Crystal record: Al4PBiSb2 (P-4m2)

Al4PBiSb2 was built from In4PAsSb2 (P-4m2; itself made from InAs by substitution) by replacing In by Al, then replacing As by Bi.

The geometry is from r2SCAN (our DFT code, 500 eV cutoff) under symmetry constraints. Values from the hybrid HSE06 (our DFT code) and PBEsol (our DFT code) follow a separate relaxation.

Computing times, on virtual CPUs of a shared AMD EPYC server
Method | k-points | One run
r2SCAN (our DFT code) | 6×6×2 | 32 s on 1 CPU
r2SCAN (VASP) | 6×6×2 | not given
PBEsol (our DFT code) | 6×6×2 | 24 s on 1 CPU
MS2 (GPAW) | 6×6×2 | not given
r2SCAN-L (VASP) | 6×6×2 | not given
HSE06 (our DFT code) | 6×6×2 | 60 s on 2 CPUs
r2SCAN0 (VASP) | 5×5×2 | not given
One run is the wall time to compute the 8-atom cell from scratch, at fixed geometry with those k-points, plus any analysis of its bands, orbitals and charges, which differs between methods. Semilocal runs correct the energies, forces and stresses of r2SCAN0 (VASP) for a coarse k-mesh, and a single run's time leaves them out.

Spin-orbit coupling is left out of the properties listed below, though the crystal holds Bi and Sb. The formation energy's elemental references include orthorhombic P.

Tetragonal, P-4m2 (No. 115), with a = 4.274 Å, c = 12.074 Å
P 1b (1/2, 1/2, 0)
Bi 1c (1/2, 1/2, 1/2)
Al 2g (1/2, 0, 0.1029), 2g (0, 1/2, 0.3626)
Sb 2e (0, 0, 0.2327)

Band gap (eV): r2SCAN gives 0.84, HSE06 gives 1.08, PBEsol gives 0.44
Formation energy (eV/atom): r2SCAN gives −0.258, HSE06 gives −0.271, PBEsol gives −0.120
Volume per atom (Å³): r2SCAN gives 27.57, HSE06 gives 27.45, PBEsol gives 27.33
Bulk modulus (GPa): HSE06 gives 60, PBEsol gives 57
Harmonic-mean electron mass (m_e): r2SCAN gives 0.148, HSE06 gives 0.149, PBEsol gives 0.090
Harmonic-mean hole mass (m_e): r2SCAN gives 0.19, HSE06 gives 0.19, PBEsol gives 0.14

In r2SCAN the gap is direct; the valence edge is mainly Bi p and Sb p. r2SCAN0 typically makes a semiconductor's gap 0.7 eV too wide. The hybrid r2SCAN0 in the program VASP disagrees on the band gap, giving 1.91 eV.

At 0 K, r2SCAN finds no imaginary vibration at the zone centre.